Relaxed structures: Ba2Pt2SnSbGe4

In Ba2Pt2SnSbGe4, every Pt atom was replaced by Ni or Au. Each began in the structure of Ba2Pt2SnSbGe4, and the atoms and the lattice relaxed within its symmetry.

Ba2Pt2SnSbGe4 (Amm2), relaxed in r2SCAN+rVV10:
{"group": "Amm2", "cell": {"a": 6.685, "b": 6.684, "c": 10.411}, "sites": [["Ba", "2a", 0, 0, 0.9989], ["Ba", "2b", 0.5, 0, 0.4964], ["Ge", "8f", 0.2523, 0.248, 0.7452], ["Pt", "2a", 0, 0, 0.6564], ["Pt", "2b", 0.5, 0, 0.1567], ["Sb", "2a", 0, 0, 0.3961], ["Sn", "2b", 0.5, 0, 0.8985]]}

Ba2Pt2SnSbGe4 (Amm2), relaxed in HSE03+SOC:
{"group": "Amm2", "cell": {"a": 6.684, "b": 6.683, "c": 10.488}, "sites": [["Ba", "2a", 0, 0, 0.9976], ["Ba", "2b", 0.5, 0, 0.4947], ["Ge", "8f", 0.2522, 0.248, 0.7451], ["Pt", "2a", 0, 0, 0.6565], ["Pt", "2b", 0.5, 0, 0.157], ["Sb", "2a", 0, 0, 0.3977], ["Sn", "2b", 0.5, 0, 0.9]]}

Ba2Ni2SnSbGe4 (Amm2), relaxed in r2SCAN:
{"group": "Amm2", "cell": {"a": 6.563, "b": 6.549, "c": 10.329}, "sites": [["Ba", "2a", 0, 0, 0.9978], ["Ba", "2b", 0.5, 0, 0.4947], ["Ge", "8f", 0.2521, 0.2484, 0.7406], ["Ni", "2a", 0, 0, 0.6591], ["Ni", "2b", 0.5, 0, 0.1598], ["Sb", "2a", 0, 0, 0.405], ["Sn", "2b", 0.5, 0, 0.905]]}

Ba2Ni2SnSbGe4 (Amm2), relaxed in PBEsol:
{"group": "Amm2", "cell": {"a": 6.49, "b": 6.477, "c": 10.21}, "sites": [["Ba", "2a", 0, 0, 0.9968], ["Ba", "2b", 0.5, 0, 0.494], ["Ge", "8f", 0.2519, 0.2486, 0.74], ["Ni", "2a", 0, 0, 0.6587], ["Ni", "2b", 0.5, 0, 0.1597], ["Sb", "2a", 0, 0, 0.4073], ["Sn", "2b", 0.5, 0, 0.9073]]}

Ba2Ni2SnSbGe4 (Amm2), relaxed in r2SCAN+rVV10:
{"group": "Amm2", "cell": {"a": 6.534, "b": 6.52, "c": 10.265}, "sites": [["Ba", "2a", 0, 0, 0.9978], ["Ba", "2b", 0.5, 0, 0.4949], ["Ge", "8f", 0.2521, 0.2485, 0.7405], ["Ni", "2a", 0, 0, 0.6587], ["Ni", "2b", 0.5, 0, 0.1595], ["Sb", "2a", 0, 0, 0.4053], ["Sn", "2b", 0.5, 0, 0.9054]]}

Ba2Ni2SnSbGe4 (Amm2), relaxed in HSE06:
{"group": "Amm2", "cell": {"a": 6.537, "b": 6.51, "c": 10.332}, "sites": [["Ba", "2a", 0, 0, 0.9971], ["Ba", "2b", 0.5, 0, 0.4946], ["Ge", "8f", 0.2515, 0.2491, 0.7405], ["Ni", "2a", 0, 0, 0.6594], ["Ni", "2b", 0.5, 0, 0.1602], ["Sb", "2a", 0, 0, 0.4048], ["Sn", "2b", 0.5, 0, 0.9055]]}

Ba2Ni2SnSbGe4 (Amm2), relaxed in HSE03+SOC:
{"group": "Amm2", "cell": {"a": 6.547, "b": 6.524, "c": 10.333}, "sites": [["Ba", "2a", 0, 0, 0.9972], ["Ba", "2b", 0.5, 0, 0.4944], ["Ge", "8f", 0.2517, 0.2489, 0.7404], ["Ni", "2a", 0, 0, 0.6596], ["Ni", "2b", 0.5, 0, 0.1605], ["Sb", "2a", 0, 0, 0.405], ["Sn", "2b", 0.5, 0, 0.9056]]}

Ba2Au2SnSbGe4 (Amm2), relaxed in PBEsol:
{"group": "Amm2", "cell": {"a": 6.835, "b": 6.818, "c": 10.405}, "sites": [["Au", "2a", 0, 0, 0.6553], ["Au", "2b", 0.5, 0, 0.1521], ["Ba", "2a", 0, 0, 0.0039], ["Ba", "2b", 0.5, 0, 0.4974], ["Ge", "8f", 0.2535, 0.2474, 0.7492], ["Sb", "2a", 0, 0, 0.3876], ["Sn", "2b", 0.5, 0, 0.8907]]}

Ba2Au2SnSbGe4 (Amm2), relaxed in r2SCAN+rVV10:
{"group": "Amm2", "cell": {"a": 6.872, "b": 6.855, "c": 10.436}, "sites": [["Au", "2a", 0, 0, 0.6569], ["Au", "2b", 0.5, 0, 0.152], ["Ba", "2a", 0, 0, 0.0049], ["Ba", "2b", 0.5, 0, 0.4982], ["Ge", "8f", 0.2538, 0.2474, 0.7492], ["Sb", "2a", 0, 0, 0.3857], ["Sn", "2b", 0.5, 0, 0.8892]]}

Ba2Au2SnSbGe4 (Amm2), relaxed in HSE06:
{"group": "Amm2", "cell": {"a": 6.881, "b": 6.857, "c": 10.554}, "sites": [["Au", "2a", 0, 0, 0.6559], ["Au", "2b", 0.5, 0, 0.1507], ["Ba", "2a", 0, 0, 0.0047], ["Ba", "2b", 0.5, 0, 0.4968], ["Ge", "8f", 0.2536, 0.2474, 0.7498], ["Sb", "2a", 0, 0, 0.3864], ["Sn", "2b", 0.5, 0, 0.8901]]}

Ba2Au2SnSbGe4 (Amm2), relaxed in HSE03+SOC:
{"group": "Amm2", "cell": {"a": 6.88, "b": 6.863, "c": 10.542}, "sites": [["Au", "2a", 0, 0, 0.6558], ["Au", "2b", 0.5, 0, 0.1514], ["Ba", "2a", 0, 0, 0.0044], ["Ba", "2b", 0.5, 0, 0.4969], ["Ge", "8f", 0.2536, 0.2474, 0.7496], ["Sb", "2a", 0, 0, 0.3865], ["Sn", "2b", 0.5, 0, 0.8904]]}

Ba2Ni2SnSbGe4 (Amm2), held on the lattice of Ba2Pt2SnSbGe4, relaxed in r2SCAN:
{"group": "Amm2", "cell": {"a": 6.715, "b": 6.715, "c": 10.469}, "sites": [["Ba", "2a", 0, 0, 0.9975], ["Ba", "2b", 0.5, 0, 0.4937], ["Ge", "8f", 0.2523, 0.2482, 0.7407], ["Ni", "2a", 0, 0, 0.6607], ["Ni", "2b", 0.5, 0, 0.1616], ["Sb", "2a", 0, 0, 0.4038], ["Sn", "2b", 0.5, 0, 0.9038]]}

Ba2Ni2SnSbGe4 (Amm2), held on the lattice of Ba2Pt2SnSbGe4, relaxed in PBEsol:
{"group": "Amm2", "cell": {"a": 6.65, "b": 6.651, "c": 10.387}, "sites": [["Ba", "2a", 0, 0, 0.9964], ["Ba", "2b", 0.5, 0, 0.4929], ["Ge", "8f", 0.252, 0.2484, 0.74], ["Ni", "2a", 0, 0, 0.66], ["Ni", "2b", 0.5, 0, 0.1613], ["Sb", "2a", 0, 0, 0.4066], ["Sn", "2b", 0.5, 0, 0.9065]]}

Ba2Ni2SnSbGe4 (Amm2), held on the lattice of Ba2Pt2SnSbGe4, relaxed in r2SCAN+rVV10:
{"group": "Amm2", "cell": {"a": 6.685, "b": 6.684, "c": 10.411}, "sites": [["Ba", "2a", 0, 0, 0.9975], ["Ba", "2b", 0.5, 0, 0.494], ["Ge", "8f", 0.2523, 0.2483, 0.7406], ["Ni", "2a", 0, 0, 0.6603], ["Ni", "2b", 0.5, 0, 0.1612], ["Sb", "2a", 0, 0, 0.4043], ["Sn", "2b", 0.5, 0, 0.9042]]}

Ba2Ni2SnSbGe4 (Amm2), held on the lattice of Ba2Pt2SnSbGe4, relaxed in HSE06:
{"group": "Amm2", "cell": {"a": 6.679, "b": 6.672, "c": 10.495}, "sites": [["Ba", "2a", 0, 0, 0.9966], ["Ba", "2b", 0.5, 0, 0.4936], ["Ge", "8f", 0.2516, 0.249, 0.7405], ["Ni", "2a", 0, 0, 0.6616], ["Ni", "2b", 0.5, 0, 0.1626], ["Sb", "2a", 0, 0, 0.403], ["Sn", "2b", 0.5, 0, 0.9042]]}

Ba2Ni2SnSbGe4 (Amm2), held on the lattice of Ba2Pt2SnSbGe4, relaxed in HSE03+SOC:
{"group": "Amm2", "cell": {"a": 6.684, "b": 6.683, "c": 10.489}, "sites": [["Ba", "2a", 0, 0, 0.9968], ["Ba", "2b", 0.5, 0, 0.4934], ["Ge", "8f", 0.2518, 0.2487, 0.7404], ["Ni", "2a", 0, 0, 0.6618], ["Ni", "2b", 0.5, 0, 0.1627], ["Sb", "2a", 0, 0, 0.4033], ["Sn", "2b", 0.5, 0, 0.9043]]}
